Relaxed structures: BeLa3AlS7

In BeLa3AlS7, one Al atom in 4 was replaced by Ge or Sn. All runs used one cell of 48 atoms, in which the atoms and the lattice relaxed.

BeLa3AlS7 (P63), relaxed in HSE06:
{"group": "P6_3", "cell": {"a": 10.165, "c": 5.991}, "sites": [["Al", "2a", 0, 0, 0.2875], ["Be", "2b", "1/3", "2/3", 0.3991], ["La", "6c", 0.1416, 0.392, 0.9867], ["S", "2b", "1/3", "2/3", 0.7496], ["S", "6c", 0.0787, 0.2149, 0.545], ["S", "6c", 0.1129, 0.5929, 0.2709]]}

BeLa3AlS7 (P63), relaxed in PBEsol:
{"group": "P6_3", "cell": {"a": 10.051, "c": 5.896}, "sites": [["Al", "2a", 0, 0, 0.2795], ["Be", "2b", "1/3", "2/3", 0.4017], ["La", "6c", 0.1429, 0.3903, 0.9918], ["S", "2b", "1/3", "2/3", 0.7558], ["S", "6c", 0.0805, 0.2197, 0.5344], ["S", "6c", 0.1094, 0.5898, 0.2761]]}

BeLa3AlS7 (P63), relaxed in r2SCAN+D3(BJ):
{"group": "P6_3", "cell": {"a": 10.136, "c": 5.941}, "sites": [["Al", "2a", 0, 0, 0.2797], ["Be", "2b", "1/3", "2/3", 0.4029], ["La", "6c", 0.142, 0.391, 0.9905], ["S", "2b", "1/3", "2/3", 0.7541], ["S", "6c", 0.0791, 0.2168, 0.5358], ["S", "6c", 0.1111, 0.5907, 0.2762]]}

BeLa3AlS7 (P63), relaxed in HISS:
{"group": "P6_3", "cell": {"a": 10.162, "c": 5.983}, "sites": [["Al", "2a", 0, 0, 0.2132], ["Be", "2b", "1/3", "2/3", 0.0994], ["La", "6c", 0.1406, 0.7488, 0.5138], ["S", "2b", "1/3", "2/3", 0.7502], ["S", "6c", 0.0778, 0.8641, 0.9552], ["S", "6c", 0.1134, 0.5198, 0.2286]]}

Ge substituting for Al in BeLa3AlS7 (P63), 1 in 4, spin-polarized, relaxed in HSE06:
{"group": "P3", "cell": {"a": 10.161, "c": 12.06}, "sites": [["Al", "1a", 0, 0, 0.3933], ["Al", "1a", 0, 0, 0.6422], ["Al", "1a", 0, 0, 0.8887], ["Be", "1b", "1/3", "2/3", 0.2], ["Be", "1b", "1/3", "2/3", 0.6996], ["Be", "1c", "2/3", "1/3", 0.45], ["Be", "1c", "2/3", "1/3", 0.9505], ["Ge", "1a", 0, 0, 0.1379], ["La", "3d", 0.1413, 0.3935, 0.9923], ["La", "3d", 0.1424, 0.3922, 0.4946], ["La", "3d", 0.392, 0.2502, 0.7427], ["La", "3d", 0.3921, 0.2505, 0.2452], ["S", "1b", "1/3", "2/3", 0.3749], ["S", "1b", "1/3", "2/3", 0.8742], ["S", "1c", "2/3", "1/3", 0.1254], ["S", "1c", "2/3", "1/3", 0.6245], ["S", "3d", 0.079, 0.2156, 0.7718], ["S", "3d", 0.0816, 0.2203, 0.2783], ["S", "3d", 0.1126, 0.5926, 0.6364], ["S", "3d", 0.113, 0.5937, 0.1349], ["S", "3d", 0.2154, 0.136, 0.5239], ["S", "3d", 0.2196, 0.1393, 0.0173], ["S", "3d", 0.5205, 0.1128, 0.3861], ["S", "3d", 0.5206, 0.1133, 0.8854]]}

Ge substituting for Al in BeLa3AlS7 (P63), 1 in 4, spin-polarized, relaxed in PBEsol:
{"group": "P3", "cell": {"a": 10.043, "c": 11.866}, "sites": [["Al", "1a", 0, 0, 0.3903], ["Al", "1a", 0, 0, 0.639], ["Al", "1a", 0, 0, 0.8863], ["Be", "1b", "1/3", "2/3", 0.2013], ["Be", "1b", "1/3", "2/3", 0.701], ["Be", "1c", "2/3", "1/3", 0.4511], ["Be", "1c", "2/3", "1/3", 0.9515], ["Ge", "1a", 0, 0, 0.1363], ["La", "3d", 0.1428, 0.3913, 0.9947], ["La", "3d", 0.1436, 0.3905, 0.4971], ["La", "3d", 0.3901, 0.2469, 0.7454], ["La", "3d", 0.3905, 0.2477, 0.2469], ["S", "1b", "1/3", "2/3", 0.3779], ["S", "1b", "1/3", "2/3", 0.8772], ["S", "1c", "2/3", "1/3", 0.1279], ["S", "1c", "2/3", "1/3", 0.6275], ["S", "3d", 0.081, 0.2204, 0.7666], ["S", "3d", 0.083, 0.2251, 0.273], ["S", "3d", 0.1091, 0.5892, 0.639], ["S", "3d", 0.1096, 0.5901, 0.1375], ["S", "3d", 0.2202, 0.1391, 0.5187], ["S", "3d", 0.2256, 0.1429, 0.0115], ["S", "3d", 0.52, 0.1092, 0.3884], ["S", "3d", 0.5203, 0.1097, 0.888]]}

Ge substituting for Al in BeLa3AlS7 (P63), 1 in 4, spin-polarized, relaxed in r2SCAN:
{"group": "P3", "cell": {"a": 10.188, "c": 12.071}, "sites": [["Al", "1a", 0, 0, 0.3918], ["Al", "1a", 0, 0, 0.6405], ["Al", "1a", 0, 0, 0.8866], ["Be", "1b", "1/3", "2/3", 0.2009], ["Be", "1b", "1/3", "2/3", 0.7005], ["Be", "1c", "2/3", "1/3", 0.4508], ["Be", "1c", "2/3", "1/3", 0.9513], ["Ge", "1a", 0, 0, 0.1358], ["La", "3d", 0.1412, 0.3931, 0.993], ["La", "3d", 0.1421, 0.3918, 0.4953], ["La", "3d", 0.3916, 0.2501, 0.2458], ["La", "3d", 0.3916, 0.2502, 0.7434], ["S", "1b", "1/3", "2/3", 0.3757], ["S", "1b", "1/3", "2/3", 0.875], ["S", "1c", "2/3", "1/3", 0.1261], ["S", "1c", "2/3", "1/3", 0.6254], ["S", "3d", 0.079, 0.2161, 0.7701], ["S", "3d", 0.0818, 0.2212, 0.2772], ["S", "3d", 0.1122, 0.5918, 0.6374], ["S", "3d", 0.1125, 0.5928, 0.1359], ["S", "3d", 0.2159, 0.1365, 0.5225], ["S", "3d", 0.2203, 0.1399, 0.0154], ["S", "3d", 0.5207, 0.1128, 0.8864], ["S", "3d", 0.5209, 0.1123, 0.387]]}

Ge substituting for Al in BeLa3AlS7 (P63), 1 in 4, spin-polarized, relaxed in r2SCAN+D3(BJ):
{"group": "P3", "cell": {"a": 10.127, "c": 11.974}, "sites": [["Al", "1a", 0, 0, 0.39], ["Al", "1a", 0, 0, 0.6388], ["Al", "1a", 0, 0, 0.885], ["Be", "1b", "1/3", "2/3", 0.2018], ["Be", "1b", "1/3", "2/3", 0.7015], ["Be", "1c", "2/3", "1/3", 0.4515], ["Be", "1c", "2/3", "1/3", 0.952], ["Ge", "1a", 0, 0, 0.1347], ["La", "3d", 0.142, 0.3925, 0.9942], ["La", "3d", 0.143, 0.3913, 0.4962], ["La", "3d", 0.3911, 0.2486, 0.2465], ["La", "3d", 0.3912, 0.2486, 0.7442], ["S", "1b", "1/3", "2/3", 0.3768], ["S", "1b", "1/3", "2/3", 0.8762], ["S", "1c", "2/3", "1/3", 0.1271], ["S", "1c", "2/3", "1/3", 0.6263], ["S", "3d", 0.0797, 0.2176, 0.7676], ["S", "3d", 0.0823, 0.2227, 0.2745], ["S", "3d", 0.1107, 0.59, 0.6389], ["S", "3d", 0.1111, 0.5911, 0.1375], ["S", "3d", 0.2174, 0.1374, 0.5199], ["S", "3d", 0.2219, 0.1409, 0.013], ["S", "3d", 0.5212, 0.1108, 0.3884], ["S", "3d", 0.5212, 0.1113, 0.8878]]}

Ge substituting for Al in BeLa3AlS7 (P63), 1 in 4, spin-polarized, relaxed in HISS:
{"group": "P3", "cell": {"a": 10.158, "c": 12.05}, "sites": [["Al", "1a", 0, 0, 0.392], ["Al", "1a", 0, 0, 0.6414], ["Al", "1a", 0, 0, 0.8874], ["Be", "1b", "1/3", "2/3", 0.2007], ["Be", "1b", "1/3", "2/3", 0.7002], ["Be", "1c", "2/3", "1/3", 0.4507], ["Be", "1c", "2/3", "1/3", 0.9513], ["Ge", "1a", 0, 0, 0.1357], ["La", "3d", 0.1404, 0.3937, 0.9922], ["La", "3d", 0.1416, 0.392, 0.4941], ["La", "3d", 0.3918, 0.2509, 0.2453], ["La", "3d", 0.392, 0.2511, 0.7422], ["S", "1b", "1/3", "2/3", 0.3749], ["S", "1b", "1/3", "2/3", 0.8743], ["S", "1c", "2/3", "1/3", 0.1255], ["S", "1c", "2/3", "1/3", 0.6246], ["S", "3d", 0.0782, 0.2145, 0.7719], ["S", "3d", 0.0812, 0.2195, 0.2785], ["S", "3d", 0.1132, 0.5932, 0.6366], ["S", "3d", 0.1135, 0.5944, 0.1351], ["S", "3d", 0.2143, 0.1356, 0.524], ["S", "3d", 0.2178, 0.1385, 0.0179], ["S", "3d", 0.5204, 0.1138, 0.8856], ["S", "3d", 0.5205, 0.1133, 0.3865]]}

Sn substituting for Al in BeLa3AlS7 (P63), 1 in 4, spin-polarized, relaxed in HSE06:
{"group": "P3", "cell": {"a": 10.166, "c": 12.154}, "sites": [["Al", "1a", 0, 0, 0.3985], ["Al", "1a", 0, 0, 0.6425], ["Al", "1a", 0, 0, 0.8855], ["Be", "1b", "1/3", "2/3", 0.2007], ["Be", "1b", "1/3", "2/3", 0.6996], ["Be", "1c", "2/3", "1/3", 0.4512], ["Be", "1c", "2/3", "1/3", 0.9502], ["La", "3d", 0.1402, 0.3941, 0.9897], ["La", "3d", 0.1425, 0.3927, 0.4975], ["La", "3d", 0.3913, 0.2491, 0.744], ["La", "3d", 0.3943, 0.2538, 0.2458], ["S", "1b", "1/3", "2/3", 0.3757], ["S", "1b", "1/3", "2/3", 0.8731], ["S", "1c", "2/3", "1/3", 0.125], ["S", "1c", "2/3", "1/3", 0.625], ["S", "3d", 0.079, 0.2162, 0.7696], ["S", "3d", 0.0837, 0.2245, 0.2847], ["S", "3d", 0.1124, 0.5928, 0.6376], ["S", "3d", 0.114, 0.5947, 0.134], ["S", "3d", 0.2157, 0.1361, 0.5254], ["S", "3d", 0.2278, 0.1462, 0.0074], ["S", "3d", 0.5203, 0.1135, 0.3863], ["S", "3d", 0.5218, 0.1132, 0.8853], ["Sn", "1a", 0, 0, 0.1397]]}

Sn substituting for Al in BeLa3AlS7 (P63), 1 in 4, spin-polarized, relaxed in PBEsol:
{"group": "P3", "cell": {"a": 10.042, "c": 11.98}, "sites": [["Al", "1a", 0, 0, 0.3953], ["Al", "1a", 0, 0, 0.6394], ["Al", "1a", 0, 0, 0.8827], ["Be", "1b", "1/3", "2/3", 0.2018], ["Be", "1b", "1/3", "2/3", 0.7008], ["Be", "1c", "2/3", "1/3", 0.4522], ["Be", "1c", "2/3", "1/3", 0.9516], ["La", "3d", 0.1416, 0.3922, 0.9919], ["La", "3d", 0.1444, 0.3912, 0.4996], ["La", "3d", 0.3899, 0.2463, 0.746], ["La", "3d", 0.3923, 0.2499, 0.2479], ["S", "1b", "1/3", "2/3", 0.3781], ["S", "1b", "1/3", "2/3", 0.8758], ["S", "1c", "2/3", "1/3", 0.1277], ["S", "1c", "2/3", "1/3", 0.6274], ["S", "3d", 0.0813, 0.2211, 0.7649], ["S", "3d", 0.0854, 0.2299, 0.2805], ["S", "3d", 0.1088, 0.5889, 0.64], ["S", "3d", 0.1103, 0.5914, 0.1362], ["S", "3d", 0.2206, 0.1389, 0.5208], ["S", "3d", 0.2333, 0.1493, 0.0022], ["S", "3d", 0.5201, 0.1097, 0.3886], ["S", "3d", 0.5215, 0.1097, 0.8877], ["Sn", "1a", 0, 0, 0.1368]]}

Sn substituting for Al in BeLa3AlS7 (P63), 1 in 4, spin-polarized, relaxed in r2SCAN:
{"group": "P3", "cell": {"a": 10.195, "c": 12.164}, "sites": [["Al", "1a", 0, 0, 0.3977], ["Al", "1a", 0, 0, 0.6412], ["Al", "1a", 0, 0, 0.8839], ["Be", "1b", "1/3", "2/3", 0.2015], ["Be", "1b", "1/3", "2/3", 0.7005], ["Be", "1c", "2/3", "1/3", 0.4519], ["Be", "1c", "2/3", "1/3", 0.951], ["La", "3d", 0.1398, 0.3938, 0.9904], ["La", "3d", 0.1421, 0.3924, 0.4979], ["La", "3d", 0.3911, 0.2493, 0.7445], ["La", "3d", 0.3938, 0.2533, 0.2463], ["S", "1b", "1/3", "2/3", 0.3763], ["S", "1b", "1/3", "2/3", 0.874], ["S", "1c", "2/3", "1/3", 0.1257], ["S", "1c", "2/3", "1/3", 0.6256], ["S", "3d", 0.0789, 0.2165, 0.7681], ["S", "3d", 0.0836, 0.225, 0.2834], ["S", "3d", 0.1121, 0.5921, 0.6383], ["S", "3d", 0.1134, 0.5939, 0.1349], ["S", "3d", 0.216, 0.1366, 0.5239], ["S", "3d", 0.2281, 0.1467, 0.006], ["S", "3d", 0.5207, 0.113, 0.387], ["S", "3d", 0.5219, 0.1128, 0.886], ["Sn", "1a", 0, 0, 0.1387]]}

Sn substituting for Al in BeLa3AlS7 (P63), 1 in 4, spin-polarized, relaxed in r2SCAN+D3(BJ):
{"group": "P3", "cell": {"a": 10.131, "c": 12.072}, "sites": [["Al", "1a", 0, 0, 0.3959], ["Al", "1a", 0, 0, 0.6394], ["Al", "1a", 0, 0, 0.8822], ["Be", "1b", "1/3", "2/3", 0.2023], ["Be", "1b", "1/3", "2/3", 0.7013], ["Be", "1c", "2/3", "1/3", 0.4526], ["Be", "1c", "2/3", "1/3", 0.9517], ["La", "3d", 0.1407, 0.3932, 0.9915], ["La", "3d", 0.1431, 0.392, 0.4988], ["La", "3d", 0.3907, 0.248, 0.7451], ["La", "3d", 0.3931, 0.2514, 0.2471], ["S", "1b", "1/3", "2/3", 0.3772], ["S", "1b", "1/3", "2/3", 0.875], ["S", "1c", "2/3", "1/3", 0.1265], ["S", "1c", "2/3", "1/3", 0.6264], ["S", "3d", 0.0797, 0.218, 0.7658], ["S", "3d", 0.0842, 0.2268, 0.2811], ["S", "3d", 0.1106, 0.5902, 0.6398], ["S", "3d", 0.1119, 0.5921, 0.1364], ["S", "3d", 0.2176, 0.1375, 0.5215], ["S", "3d", 0.2297, 0.1475, 0.0039], ["S", "3d", 0.5211, 0.1114, 0.3885], ["S", "3d", 0.5222, 0.1113, 0.8874], ["Sn", "1a", 0, 0, 0.1371]]}

Sn substituting for Al in BeLa3AlS7 (P63), 1 in 4, spin-polarized, relaxed in HISS:
{"group": "P3", "cell": {"a": 10.165, "c": 12.133}, "sites": [["Al", "1a", 0, 0, 0.3979], ["Al", "1a", 0, 0, 0.642], ["Al", "1a", 0, 0, 0.8849], ["Be", "1b", "1/3", "2/3", 0.2014], ["Be", "1b", "1/3", "2/3", 0.7003], ["Be", "1c", "2/3", "1/3", 0.4519], ["Be", "1c", "2/3", "1/3", 0.951], ["La", "3d", 0.1393, 0.3941, 0.9895], ["La", "3d", 0.1414, 0.3926, 0.4971], ["La", "3d", 0.3912, 0.2501, 0.7437], ["La", "3d", 0.3941, 0.2545, 0.2456], ["S", "1b", "1/3", "2/3", 0.3758], ["S", "1b", "1/3", "2/3", 0.8733], ["S", "1c", "2/3", "1/3", 0.1252], ["S", "1c", "2/3", "1/3", 0.6252], ["S", "3d", 0.078, 0.2149, 0.7695], ["S", "3d", 0.0828, 0.2231, 0.2843], ["S", "3d", 0.113, 0.5936, 0.6378], ["S", "3d", 0.1144, 0.5953, 0.1342], ["S", "3d", 0.2144, 0.1358, 0.5251], ["S", "3d", 0.2261, 0.1456, 0.0077], ["S", "3d", 0.5201, 0.114, 0.3866], ["S", "3d", 0.5216, 0.1137, 0.8855], ["Sn", "1a", 0, 0, 0.1391]]}
